Relaxed structures: SnGeSe2

The Ge and Sn atoms of SnGeSe2 were arranged in different patterns on the sites that they share. All patterns used one cell of 16 atoms with 8 of these sites, and the atoms and the lattice relaxed.

SnGeSe2 (Pmc21), relaxed in rev-vdW-DF2 (VASP):
{"group": "Pmc2_1", "cell": {"a": 4.033, "b": 4.434, "c": 11.297}, "sites": [["Ge", "2a", 0, 0.1319, 0.6252], ["Se", "2a", 0, 0.222, 0.8483], ["Se", "2b", 0.5, 0.251, 0.1392], ["Sn", "2b", 0.5, 0.3494, 0.3873]]}

SnGeSe2 (Pmn21), Pm order with 100% unlike pairs, relaxed in rev-vdW-DF2 (VASP):
{"group": "Pmn2_1", "cell": {"a": 4.035, "b": 11.3, "c": 4.432}, "sites": [["Ge", "2a", 0, 0.6218, 0.8688], ["Se", "2a", 0, 0.398, 0.7503], ["Se", "2a", 0, 0.8926, 0.223], ["Sn", "2a", 0, 0.1376, 0.1579]]}

SnGeSe2 (Cm), relaxed in rev-vdW-DF2 (VASP):
{"group": "Cm", "cell": {"a": 8.842, "b": 8.101, "c": 12.163, "beta": 111.07}, "sites": [["Ge", "2a", 0.0008, 0.5, 0.8772], ["Ge", "2a", 0.1199, 0.5, 0.3669], ["Ge", "4b", 0.2473, 0.2506, 0.1249], ["Se", "2a", 0.4329, 0.5, 0.6435], ["Se", "2a", 0.4386, 0, 0.6521], ["Se", "2a", 0.445, 0.5, 0.1395], ["Se", "2a", 0.4498, 0, 0.1448], ["Se", "4b", 0.2974, 0.2414, 0.8603], ["Se", "4b", 0.3059, 0.258, 0.3491], ["Sn", "2a", 0.0252, 0, 0.8893], ["Sn", "2a", 0.1105, 0, 0.3813], ["Sn", "4b", 0.1381, 0.2519, 0.6184]]}

SnGeSe2 (P21/m), Pm order with 0% unlike pairs, relaxed in rev-vdW-DF2 (VASP):
{"group": "P2_1/m", "cell": {"a": 4.413, "b": 4.048, "c": 11.371, "beta": 90.76}, "sites": [["Ge", "2e", 0.3769, 0.25, 0.6211], ["Se", "2e", 0.0085, 0.25, 0.3633], ["Se", "2e", 0.4734, 0.25, 0.8471], ["Sn", "2e", 0.0923, 0.25, 0.1228]]}
